Magnetic moments of V4Ir7Si2 (Pbam)

The starting structure is that of Sc4Pt7Si2 (Pbam), with Sc replaced by V, and Pt replaced by Ir.

VASP relaxed the atoms and the lattice in PBE, with PBE PAW potentials (Si, V_pv, Ir), a 520 eV cutoff, Gaussian smearing of 0.1 eV and 4×2×7 k-points along the computed cell's own vectors. The spins are collinear and spin–orbit coupling is left out, so no moment has an orbital part. An atom's moment is the part within a sphere round it, so the atoms' moments needn't add up to the cell's. In a test, such moments on V to Ni lay typically 0.2 to 0.4 μB from measured ordered moments. In a test, a search of spin orders like the one below ended with antiparallel spins for three in four known antiferromagnets, and with parallel ones for seven in eight ferromagnets.

Computing times, on virtual CPUs of a shared server
Method | k-points | Work | Runs | Total CPU time
PBE (VASP) | 4×2×7 | 1 cell of 26 atoms, relaxed | 4 | 8.7 h
A total includes any relaxation, mostly from another method's geometry, and further runs for band edges, spin states, other properties or references, whose cells and meshes can differ.

The PBE formation energy is against the pure elements, each relaxed by the same method, and has no fitted corrections. In a test on known compounds, such values lay typically 0.05 eV per atom from measured enthalpies, and over 0.18 in one case of ten. It doesn't show whether the crystal is stable against other compounds.

The crystal is orthorhombic, Pbam (No. 55), with a = 6.165 Å, b = 15.514 Å, c = 3.845 Å. These and the sites are of the conventional cell, and the computed one has 26 atoms.

Element | Site | Position | Spin moment in PBE (μB)
Si | 4h | 0.3283, 0.2030, 1/2 | −0.01
V | 4g | 0.2963, 0.4575, 0 | 0.15
V | 4g | 0.0164, 0.2048, 0 | 0.90
Ir | 4g | 0.4029, 0.1147, 0 | −0.02
Ir | 4h | 0.0942, 0.0784, 1/2 | −0.06
Ir | 2d | 0, 1/2, 1/2 | −0.07
Ir | 4h | 0.2083, 0.3445, 1/2 | −0.04

Net spin moment of the 26-atom cell: PBE gives 3.97 μB
Formation energy: PBE gives −0.531 eV/atom
Volume: PBE gives 14.14 Å³ per atom

In PBE the state given has parallel spins, and no gap or one of under 0.1 eV. Its spins started with sizes of 2.5 μB on V. The crystal was first relaxed from a start with parallel spins, and two other patterns of signs were then tried at that geometry. The first state is the one given. The nearest other had antiparallel spins that cancel, and lay within 1 meV per atom of V of it, above or below. So small a difference leaves the true order open. The relaxation kept the symmetry of the atoms and their starting spins. Any distortions of under 0.02 Å were then averaged out.